Crystal record: SrDyMn4O7 (C2)

The starting structure is that of BaYFe4O7 (I-4), with Y replaced by Dy, Fe replaced by Mn, and Ba replaced by Sr.

Method
VASP relaxed the atoms and the lattice in PBE+U, with PBE PAW potentials (O, Mn_pv, Sr_sv, Dy_3), a 520 eV cutoff, Gaussian smearing of 0.05 eV, U = 3.9 eV on Mn d and 4×4×3 k-points along the computed cell's own vectors. r2SCAN was run once at that geometry, with no U, from the same starting spins. The spins are collinear and spin–orbit coupling is left out, so no moment has an orbital part. An atom's moment is the part within a sphere round it, so the atoms' moments needn't add up to the cell's. In a test, such moments on V to Ni lay typically 0.2 to 0.4 μB from measured ordered moments. In a test, a search of spin orders like the one below ended with antiparallel spins for three in four known antiferromagnets, and with parallel ones for seven in eight ferromagnets.

Computing times, on virtual CPUs of a shared Intel Xeon server
Method | k-points | Work | Runs | Total CPU time
PBE+U (VASP) | 4×4×3 | 1 cell of 26 atoms, relaxed | 12 | 9.8 h
r2SCAN (VASP) | 4×4×3 | 1 cell of 26 atoms, fixed geometry | 1 | 1.9 h
A total includes any relaxation, mostly from another method's geometry, and further runs for band edges, spin states, other properties or references, whose cells and meshes can differ.

A machine-learned potential finds that the relaxed structure, once disturbed, distorts and gains about 10 meV per atom or more. The relaxed crystal lies within 0.1 Å of the higher symmetry I-4. In a test of crystals so near a higher symmetry, about one in twenty had stopped over 1 meV per atom short of its minimum. The 4f electrons of Dy are frozen in the core, as in Dy³⁺, so no computed moment includes theirs. By Hund's rules the free ion has 10 μB, from spin and orbit together, and a crystal's field can lower that. In a metal, r2SCAN tends to overstate moments. The PBE+U formation energy is against the pure elements, each relaxed by the same method but with no U on Mn. It includes the fitted corrections of Wang et al. (2021) that the Materials Project uses: −0.687 eV for each O and −1.668 eV for each Mn. In a test on known compounds, such values lay typically 0.05 eV per atom from measured enthalpies, and over 0.18 in one case of ten. It doesn't show whether the crystal is stable against other compounds.

Results
Property | Method and value
Net spin moment of the 26-atom cell, without the 4f electrons of Dy | PBE+U gives 0.00 μB, r2SCAN gives 0.00 μB
Formation energy | PBE+U gives −2.484 eV/atom
Volume | PBE+U gives 14.30 Å³ per atom

In PBE+U the state given has antiparallel spins that cancel, and no gap or one of under 0.1 eV. Its spins started with sizes of 5 μB on Mn. The cell was doubled to hold this order. The crystal was first relaxed from a start with parallel spins, and two other patterns of signs were then tried at that geometry. The lower lay 54 meV per atom of Mn below the first state, so it was relaxed in its turn and is the one given. The first had parallel spins, with a net moment of 38.00 μB for this cell. An order that wasn't tried may lie lower. The relaxation kept the symmetry of the atoms and their starting spins. Any distortions of under 0.02 Å were then averaged out. The crystal started in the space group I-4 and ended in C2. That change may belong to this one state at 0 K, and need not be seen in a sample.

Structure
The crystal is monoclinic (C2). Its 26-atom cell in JSON:
{"lattice_angstrom": [[-3.1651, 3.1536, -4.6483], [3.1651, -3.1536, -4.6483], [-6.3397, -6.3168, 0.0]], "species": ["O", "O", "O", "O", "O", "O", "O", "O", "O", "O", "O", "O", "O", "O", "Mn", "Mn", "Mn", "Mn", "Mn", "Mn", "Mn", "Mn", "Sr", "Sr", "Dy", "Dy"], "fractional": [[0.7225, 0.2084, 0.9293], [0.7084, 0.2225, 0.5707], [0.4738, 0.5999, 0.7467], [0.0999, 0.9738, 0.7533], [0.246, 0.246, 0.0], [0.7483, 0.7483, 0.0], [0.9963, 0.4963, 0.75], [0.2225, 0.7084, 0.4293], [0.2084, 0.7225, 0.0707], [0.9738, 0.0999, 0.2467], [0.5999, 0.4738, 0.2533], [0.746, 0.746, 0.5], [0.2483, 0.2483, 0.5], [0.4963, 0.9963, 0.25], [0.0036, 0.2283, 0.6343], [0.7283, 0.5036, 0.8657], [0.0217, 0.7456, 0.6097], [0.2456, 0.5217, 0.8903], [0.5036, 0.7283, 0.1343], [0.2283, 0.0036, 0.3657], [0.5217, 0.2456, 0.1097], [0.7456, 0.0217, 0.3903], [0.5002, 0.0002, 0.75], [0.0002, 0.5002, 0.25], [0.0053, 0.0053, 0.0], [0.5053, 0.5053, 0.5]]}

Spin moments in μB, without the 4f electrons of Dy, in the same order of atoms:
PBE+U: 0.02 −0.02 0.00 0.00 0.05 0.05 0.00 −0.02 0.02 0.00 0.00 −0.05 −0.05 0.00 4.23 −4.23 −4.45 4.45 −4.23 4.23 4.45 −4.45 0.00 0.00 0.00 0.00
r2SCAN: 0.01 −0.01 −0.01 0.01 0.10 −0.03 0.00 −0.01 0.01 0.01 −0.01 −0.10 0.03 0.00 4.05 −4.05 −4.27 4.27 −4.05 4.05 4.27 −4.27 0.00 0.00 −0.01 0.01